Relaxed structures: Ti4C2AsSe

In Ti4C2AsSe, every Ti atom was replaced by V, Zr or Hf. Each began in the structure of Ti4C2AsSe, and the atoms and the lattice relaxed within its symmetry.

Ti4C2AsSe (P-6m2), relaxed in BEEF-vdW (VASP):
{"group": "P-6m2", "cell": {"a": 3.24, "c": 11.866}, "sites": [["As", "1a", 0, 0, 0], ["C", "2i", "2/3", "1/3", 0.2511], ["Se", "1d", "1/3", "2/3", 0.5], ["Ti", "2g", 0, 0, 0.3444], ["Ti", "2h", "1/3", "2/3", 0.1567]]}

Ti4C2AsSe (P-6m2), relaxed in r2SCAN+SOC (our DFT code):
{"group": "P-6m2", "cell": {"a": 3.239, "c": 11.748}, "sites": [["As", "1a", 0, 0, 0], ["C", "2i", "2/3", "1/3", 0.2506], ["Se", "1d", "1/3", "2/3", 0.5], ["Ti", "2g", 0, 0, 0.3445], ["Ti", "2h", "1/3", "2/3", 0.1549]]}

V4C2AsSe (P-6m2), relaxed in BEEF-vdW (VASP):
{"group": "P-6m2", "cell": {"a": 3.146, "c": 11.345}, "sites": [["As", "1a", 0, 0, 0], ["C", "2i", "2/3", "1/3", 0.2494], ["Se", "1d", "1/3", "2/3", 0.5], ["V", "2g", 0, 0, 0.3369], ["V", "2h", "1/3", "2/3", 0.1589]]}

V4C2AsSe (P-6m2), relaxed in r2SCAN+SOC (our DFT code):
{"group": "P-6m2", "cell": {"a": 3.143, "c": 11.194}, "sites": [["As", "1a", 0, 0, 0], ["C", "2i", "2/3", "1/3", 0.2495], ["Se", "1d", "1/3", "2/3", 0.5], ["V", "2g", 0, 0, 0.3367], ["V", "2h", "1/3", "2/3", 0.1585]]}

Zr4C2AsSe (P-6m2), relaxed in BEEF-vdW (VASP):
{"group": "P-6m2", "cell": {"a": 3.475, "c": 12.691}, "sites": [["As", "1a", 0, 0, 0], ["C", "2i", "2/3", "1/3", 0.2499], ["Se", "1d", "1/3", "2/3", 0.5], ["Zr", "2g", 0, 0, 0.3455], ["Zr", "2h", "1/3", "2/3", 0.1512]]}

Hf4C2AsSe (P-6m2), relaxed in BEEF-vdW (VASP):
{"group": "P-6m2", "cell": {"a": 3.432, "c": 12.528}, "sites": [["As", "1a", 0, 0, 0], ["C", "2i", "2/3", "1/3", 0.2498], ["Hf", "2g", 0, 0, 0.3444], ["Hf", "2h", "1/3", "2/3", 0.1518], ["Se", "1d", "1/3", "2/3", 0.5]]}

Hf4C2AsSe (P-6m2), relaxed in r2SCAN+SOC (our DFT code):
{"group": "P-6m2", "cell": {"a": 3.431, "c": 12.396}, "sites": [["As", "1a", 0, 0, 0], ["C", "2i", "2/3", "1/3", 0.2496], ["Hf", "2g", 0, 0, 0.3444], ["Hf", "2h", "1/3", "2/3", 0.1502], ["Se", "1d", "1/3", "2/3", 0.5]]}

V4C2AsSe (P-6m2), held on the lattice of Ti4C2AsSe, relaxed in r2SCAN (our DFT code):
{"group": "P-6m2", "cell": {"a": 3.239, "c": 11.749}, "sites": [["As", "1a", 0, 0, 0], ["C", "2i", "2/3", "1/3", 0.2493], ["Se", "1d", "1/3", "2/3", 0.5], ["V", "2g", 0, 0, 0.3321], ["V", "2h", "1/3", "2/3", 0.162]]}

V4C2AsSe (P-6m2), held on the lattice of Ti4C2AsSe, relaxed in PBEsol (our DFT code):
{"group": "P-6m2", "cell": {"a": 3.195, "c": 11.743}, "sites": [["As", "1a", 0, 0, 0], ["C", "2i", "2/3", "1/3", 0.2495], ["Se", "1d", "1/3", "2/3", 0.5], ["V", "2g", 0, 0, 0.334], ["V", "2h", "1/3", "2/3", 0.162]]}

V4C2AsSe (P-6m2), held on the lattice of Ti4C2AsSe, relaxed in BEEF-vdW (VASP):
{"group": "P-6m2", "cell": {"a": 3.24, "c": 11.867}, "sites": [["As", "1a", 0, 0, 0], ["C", "2i", "2/3", "1/3", 0.2493], ["Se", "1d", "1/3", "2/3", 0.5], ["V", "2g", 0, 0, 0.3324], ["V", "2h", "1/3", "2/3", 0.1625]]}

V4C2AsSe (P-6m2), held on the lattice of Ti4C2AsSe, relaxed in r2SCAN+SOC (our DFT code):
{"group": "P-6m2", "cell": {"a": 3.239, "c": 11.749}, "sites": [["As", "1a", 0, 0, 0], ["C", "2i", "2/3", "1/3", 0.2493], ["Se", "1d", "1/3", "2/3", 0.5], ["V", "2g", 0, 0, 0.3321], ["V", "2h", "1/3", "2/3", 0.162]]}
